Relaxed structures: InScN2

Films of InScN2 with (11-20) faces were cut to different thicknesses. Each has the bulk's composition, and bare surfaces. The in-plane lattice was held at the bulk's, and all atoms relaxed.

The (11-20) surface of InScN2 (P3m1), 5.3 Å film, relaxed in PBEsol (VASP):
12
Lattice="5.4616 0 0 0 6.1238 0 0 0 16.5351" pbc="T T F"
Sc 0.029 5.019 6.544
N 3.492 5.105 6.475
N 0.578 3.076 6.573
In 2.647 3.226 6.673
Sc 0.053 2 8.268
N 3.407 2 8.268
N 0.583 6.054 8.268
In 2.781 6.085 8.268
In 2.647 3.226 9.862
N 0.578 3.076 9.962
Sc 0.029 5.019 9.991
N 3.492 5.105 10.06
